Relaxed structures: TaSnSe4

In TaSnSe4, one Sn atom in 4 was replaced by Ga, In or Bi. All runs used one cell of 24 atoms, in which the atoms and the lattice relaxed.

TaSnSe4 (P2/m), relaxed in r2SCAN+rVV10 (VASP):
{"group": "P2/m", "cell": {"a": 6.098, "b": 3.675, "c": 6.763, "beta": 91.1}, "sites": [["Se", "2m", 0.2502, 0, 0.348], ["Se", "2n", 0.2534, 0.5, 0.8098], ["Sn", "1a", 0, 0, 0], ["Ta", "1f", 0, 0.5, 0.5]]}

TaSnSe4 (P2/m), relaxed in rev-vdW-DF2 (CP2K):
{"group": "P2/m", "cell": {"a": 6.042, "b": 3.706, "c": 6.89, "beta": 91.46}, "sites": [["Se", "2m", 0.2552, 0, 0.3537], ["Se", "2n", 0.2622, 0.5, 0.8032], ["Sn", "1a", 0, 0, 0], ["Ta", "1f", 0, 0.5, 0.5]]}

Ga substituting for Sn in TaSnSe4 (P2/m), 1 in 4, relaxed in PBE+D3(BJ) (GPAW):
{"group": "C2/m", "cell": {"a": 11.85, "b": 14.412, "c": 8.882, "beta": 131.16}, "sites": [["Ga", "2a", 0, 0, 0], ["Se", "4i", 0.0355, 0, 0.3376], ["Se", "4i", 0.046, 0.5, 0.3491], ["Se", "8j", 0.042, 0.2523, 0.3482], ["Se", "8j", 0.2179, 0.1183, 0.1813], ["Se", "8j", 0.2286, 0.3743, 0.1915], ["Sn", "2b", 0, 0.5, 0], ["Sn", "4g", 0, 0.2479, 0], ["Ta", "8j", 0.2421, 0.1241, 0.4937]]}

Ga substituting for Sn in TaSnSe4 (P2/m), 1 in 4, relaxed in rev-vdW-DF2 (CP2K):
{"group": "C2/m", "cell": {"a": 12.155, "b": 14.676, "c": 9.052, "beta": 131.29}, "sites": [["Ga", "2a", 0, 0, 0], ["Se", "4i", 0.0399, 0, 0.3412], ["Se", "4i", 0.0538, 0.5, 0.3552], ["Se", "8j", 0.0484, 0.2532, 0.3536], ["Se", "8j", 0.2163, 0.117, 0.185], ["Se", "8j", 0.2298, 0.3739, 0.1956], ["Sn", "2b", 0, 0.5, 0], ["Sn", "4g", 0, 0.2471, 0], ["Ta", "8j", 0.2401, 0.1239, 0.4951]]}

In substituting for Sn in TaSnSe4 (P2/m), 1 in 4, relaxed in PBE+D3(BJ) (GPAW):
{"group": "C2/m", "cell": {"a": 11.836, "b": 14.519, "c": 8.908, "beta": 130.78}, "sites": [["In", "2a", 0, 0, 0], ["Se", "4i", 0.0414, 0, 0.3531], ["Se", "4i", 0.0454, 0.5, 0.3491], ["Se", "8j", 0.0428, 0.251, 0.3471], ["Se", "8j", 0.2261, 0.1242, 0.1893], ["Se", "8j", 0.2278, 0.3745, 0.1914], ["Sn", "2b", 0, 0.5, 0], ["Sn", "4g", 0, 0.2493, 0], ["Ta", "8j", 0.2452, 0.1243, 0.4967]]}

In substituting for Sn in TaSnSe4 (P2/m), 1 in 4, relaxed in rev-vdW-DF2 (CP2K):
{"group": "C2/m", "cell": {"a": 12.144, "b": 14.784, "c": 9.077, "beta": 130.93}, "sites": [["In", "2a", 0, 0, 0], ["Se", "4i", 0.0456, 0, 0.3547], ["Se", "4i", 0.0531, 0.5, 0.3552], ["Se", "8j", 0.0489, 0.2517, 0.3524], ["Se", "8j", 0.2249, 0.1229, 0.1935], ["Se", "8j", 0.2289, 0.3741, 0.1956], ["Sn", "2b", 0, 0.5, 0], ["Sn", "4g", 0, 0.2482, 0], ["Ta", "8j", 0.2434, 0.1243, 0.4978]]}

Bi substituting for Sn in TaSnSe4 (P2/m), 1 in 4, relaxed in PBE+D3(BJ) (GPAW):
{"group": "C2/m", "cell": {"a": 11.763, "b": 14.635, "c": 8.877, "beta": 129.86}, "sites": [["Bi", "2a", 0, 0, 0], ["Se", "4i", 0.0436, 0.5, 0.3498], ["Se", "4i", 0.0482, 0, 0.3614], ["Se", "8j", 0.0439, 0.2484, 0.3476], ["Se", "8j", 0.2275, 0.3756, 0.1915], ["Se", "8j", 0.2362, 0.1295, 0.1983], ["Sn", "2b", 0, 0.5, 0], ["Sn", "4g", 0, 0.2514, 0], ["Ta", "8j", 0.2485, 0.3748, 0.5011]]}

Bi substituting for Sn in TaSnSe4 (P2/m), 1 in 4, relaxed in r2SCAN+rVV10 (VASP):
{"group": "C2/m", "cell": {"a": 12.174, "b": 14.812, "c": 9.023, "beta": 131.0}, "sites": [["Bi", "2a", 0, 0, 0], ["Se", "4i", 0.0487, 0.5, 0.349], ["Se", "4i", 0.0557, 0, 0.3629], ["Se", "8j", 0.0494, 0.2479, 0.3467], ["Se", "8j", 0.2203, 0.3756, 0.1902], ["Se", "8j", 0.2293, 0.13, 0.197], ["Sn", "2b", 0, 0.5, 0], ["Sn", "4g", 0, 0.2521, 0], ["Ta", "8j", 0.2476, 0.3748, 0.5013]]}

Bi substituting for Sn in TaSnSe4 (P2/m), 1 in 4, relaxed in rev-vdW-DF2 (CP2K):
{"group": "C2/m", "cell": {"a": 12.05, "b": 14.908, "c": 9.045, "beta": 129.97}, "sites": [["Bi", "2a", 0, 0, 0], ["Se", "4i", 0.0493, 0.5, 0.354], ["Se", "4i", 0.0533, 0, 0.3635], ["Se", "8j", 0.0498, 0.2483, 0.3534], ["Se", "8j", 0.228, 0.3757, 0.1961], ["Se", "8j", 0.2362, 0.1282, 0.2025], ["Sn", "2b", 0, 0.5, 0], ["Sn", "4g", 0, 0.2513, 0], ["Ta", "8j", 0.2486, 0.3745, 0.5011]]}
